Relaxed structures: Bi3SbTe6

Biaxial strain was applied to Bi3SbTe6 in the (0001) plane. Positive strain is tensile. The atoms and the rest of the lattice relaxed, so that the only stress is the imposed one.

Bi3SbTe6 (R3m), relaxed in LDA (CP2K):
{"group": "R3m", "cell": {"a": 4.349, "c": 59.883}, "sites": [["Bi", "3a", 0, 0, 0.1999], ["Bi", "3a", 0, 0, 0.3009], ["Bi", "3a", 0, 0, 0.7994], ["Sb", "3a", 0, 0, 0.6999], ["Te", "3a", 0, 0, 0.0013], ["Te", "3a", 0, 0, 0.1038], ["Te", "3a", 0, 0, 0.3943], ["Te", "3a", 0, 0, 0.4996], ["Te", "3a", 0, 0, 0.6053], ["Te", "3a", 0, 0, 0.8955]]}

Bi3SbTe6 (R3m), -0.5% biaxial strain in the (0001) plane, relaxed in r2SCAN+D3(BJ) (VASP):
{"group": "R3m", "cell": {"a": 4.343, "c": 62.829}, "sites": [["Bi", "3a", 0, 0, 0.1991], ["Bi", "3a", 0, 0, 0.3019], ["Bi", "3a", 0, 0, 0.8001], ["Sb", "3a", 0, 0, 0.699], ["Te", "3a", 0, 0, 0.0014], ["Te", "3a", 0, 0, 0.1058], ["Te", "3a", 0, 0, 0.3922], ["Te", "3a", 0, 0, 0.4996], ["Te", "3a", 0, 0, 0.6075], ["Te", "3a", 0, 0, 0.8934]]}

Bi3SbTe6 (R3m), -0.5% biaxial strain in the (0001) plane, relaxed in rev-vdW-DF2 (Quantum ESPRESSO):
{"group": "R3m", "cell": {"a": 4.378, "c": 61.515}, "sites": [["Bi", "3a", 0, 0, 0.1997], ["Bi", "3a", 0, 0, 0.3012], ["Bi", "3a", 0, 0, 0.7994], ["Sb", "3a", 0, 0, 0.6998], ["Te", "3a", 0, 0, 0.0014], ["Te", "3a", 0, 0, 0.1042], ["Te", "3a", 0, 0, 0.3939], ["Te", "3a", 0, 0, 0.4995], ["Te", "3a", 0, 0, 0.6059], ["Te", "3a", 0, 0, 0.8949]]}

Bi3SbTe6 (R3m), -0.5% biaxial strain in the (0001) plane, relaxed in LDA (CP2K):
{"group": "R3m", "cell": {"a": 4.328, "c": 60.21}, "sites": [["Bi", "3a", 0, 0, 0.1999], ["Bi", "3a", 0, 0, 0.301], ["Bi", "3a", 0, 0, 0.7994], ["Sb", "3a", 0, 0, 0.6999], ["Te", "3a", 0, 0, 0.0013], ["Te", "3a", 0, 0, 0.1038], ["Te", "3a", 0, 0, 0.3943], ["Te", "3a", 0, 0, 0.4996], ["Te", "3a", 0, 0, 0.6054], ["Te", "3a", 0, 0, 0.8955]]}

Bi3SbTe6 (R3m), -1% biaxial strain in the (0001) plane, relaxed in r2SCAN+D3(BJ) (VASP):
{"group": "R3m", "cell": {"a": 4.322, "c": 63.195}, "sites": [["Bi", "3a", 0, 0, 0.199], ["Bi", "3a", 0, 0, 0.302], ["Bi", "3a", 0, 0, 0.8002], ["Sb", "3a", 0, 0, 0.699], ["Te", "3a", 0, 0, 0.0014], ["Te", "3a", 0, 0, 0.1058], ["Te", "3a", 0, 0, 0.3921], ["Te", "3a", 0, 0, 0.4996], ["Te", "3a", 0, 0, 0.6076], ["Te", "3a", 0, 0, 0.8933]]}

Bi3SbTe6 (R3m), -1% biaxial strain in the (0001) plane, relaxed in rev-vdW-DF2 (Quantum ESPRESSO):
{"group": "R3m", "cell": {"a": 4.356, "c": 61.839}, "sites": [["Bi", "3a", 0, 0, 0.1997], ["Bi", "3a", 0, 0, 0.3012], ["Bi", "3a", 0, 0, 0.7995], ["Sb", "3a", 0, 0, 0.6998], ["Te", "3a", 0, 0, 0.0013], ["Te", "3a", 0, 0, 0.1042], ["Te", "3a", 0, 0, 0.3938], ["Te", "3a", 0, 0, 0.4995], ["Te", "3a", 0, 0, 0.6059], ["Te", "3a", 0, 0, 0.8949]]}

Bi3SbTe6 (R3m), -1% biaxial strain in the (0001) plane, relaxed in LDA (CP2K):
{"group": "R3m", "cell": {"a": 4.306, "c": 60.546}, "sites": [["Bi", "3a", 0, 0, 0.1999], ["Bi", "3a", 0, 0, 0.301], ["Bi", "3a", 0, 0, 0.7994], ["Sb", "3a", 0, 0, 0.6998], ["Te", "3a", 0, 0, 0.0013], ["Te", "3a", 0, 0, 0.1038], ["Te", "3a", 0, 0, 0.3942], ["Te", "3a", 0, 0, 0.4996], ["Te", "3a", 0, 0, 0.6054], ["Te", "3a", 0, 0, 0.8954]]}

Bi3SbTe6 (R3m), -1.5% biaxial strain in the (0001) plane, relaxed in r2SCAN+D3(BJ) (VASP):
{"group": "R3m", "cell": {"a": 4.3, "c": 63.547}, "sites": [["Bi", "3a", 0, 0, 0.1998], ["Bi", "3a", 0, 0, 0.698], ["Bi", "3a", 0, 0, 0.801], ["Sb", "3a", 0, 0, 0.301], ["Te", "3a", 0, 0, 0.1067], ["Te", "3a", 0, 0, 0.3924], ["Te", "3a", 0, 0, 0.5004], ["Te", "3a", 0, 0, 0.6079], ["Te", "3a", 0, 0, 0.8941], ["Te", "3a", 0, 0, 0.9986]]}

Bi3SbTe6 (R3m), -1.5% biaxial strain in the (0001) plane, relaxed in rev-vdW-DF2 (Quantum ESPRESSO):
{"group": "R3m", "cell": {"a": 4.334, "c": 62.193}, "sites": [["Bi", "3a", 0, 0, 0.1997], ["Bi", "3a", 0, 0, 0.3013], ["Bi", "3a", 0, 0, 0.7995], ["Sb", "3a", 0, 0, 0.6998], ["Te", "3a", 0, 0, 0.0013], ["Te", "3a", 0, 0, 0.1043], ["Te", "3a", 0, 0, 0.3938], ["Te", "3a", 0, 0, 0.4995], ["Te", "3a", 0, 0, 0.606], ["Te", "3a", 0, 0, 0.8949]]}

Bi3SbTe6 (R3m), -1.5% biaxial strain in the (0001) plane, relaxed in LDA (CP2K):
{"group": "R3m", "cell": {"a": 4.284, "c": 60.879}, "sites": [["Bi", "3a", 0, 0, 0.1998], ["Bi", "3a", 0, 0, 0.301], ["Bi", "3a", 0, 0, 0.7995], ["Sb", "3a", 0, 0, 0.6998], ["Te", "3a", 0, 0, 0.0013], ["Te", "3a", 0, 0, 0.1039], ["Te", "3a", 0, 0, 0.3942], ["Te", "3a", 0, 0, 0.4997], ["Te", "3a", 0, 0, 0.6054], ["Te", "3a", 0, 0, 0.8954]]}

Bi3SbTe6 (R3m), -1.5% biaxial strain in the (0001) plane, other dimensions held, relaxed in r2SCAN+D3(BJ) (VASP):
{"group": "R3m", "cell": {"a": 4.3, "c": 62.482}, "sites": [["Bi", "3a", 0, 0, 0.2001], ["Bi", "3a", 0, 0, 0.6983], ["Bi", "3a", 0, 0, 0.8007], ["Sb", "3a", 0, 0, 0.3007], ["Te", "3a", 0, 0, 0.106], ["Te", "3a", 0, 0, 0.3931], ["Te", "3a", 0, 0, 0.5005], ["Te", "3a", 0, 0, 0.6072], ["Te", "3a", 0, 0, 0.8949], ["Te", "3a", 0, 0, 0.9985]]}

Bi3SbTe6 (R3m), -1.5% biaxial strain in the (0001) plane, other dimensions held, relaxed in rev-vdW-DF2 (Quantum ESPRESSO):
{"group": "R3m", "cell": {"a": 4.334, "c": 61.16}, "sites": [["Bi", "3a", 0, 0, 0.1999], ["Bi", "3a", 0, 0, 0.301], ["Bi", "3a", 0, 0, 0.7993], ["Sb", "3a", 0, 0, 0.7], ["Te", "3a", 0, 0, 0.0013], ["Te", "3a", 0, 0, 0.1036], ["Te", "3a", 0, 0, 0.3944], ["Te", "3a", 0, 0, 0.4995], ["Te", "3a", 0, 0, 0.6053], ["Te", "3a", 0, 0, 0.8955]]}

Bi3SbTe6 (R3m), -1.5% biaxial strain in the (0001) plane, other dimensions held, relaxed in LDA (CP2K):
{"group": "R3m", "cell": {"a": 4.284, "c": 59.875}, "sites": [["Bi", "3a", 0, 0, 0.2001], ["Bi", "3a", 0, 0, 0.3008], ["Bi", "3a", 0, 0, 0.7992], ["Sb", "3a", 0, 0, 0.7], ["Te", "3a", 0, 0, 0.0013], ["Te", "3a", 0, 0, 0.1033], ["Te", "3a", 0, 0, 0.3947], ["Te", "3a", 0, 0, 0.4997], ["Te", "3a", 0, 0, 0.6048], ["Te", "3a", 0, 0, 0.896]]}
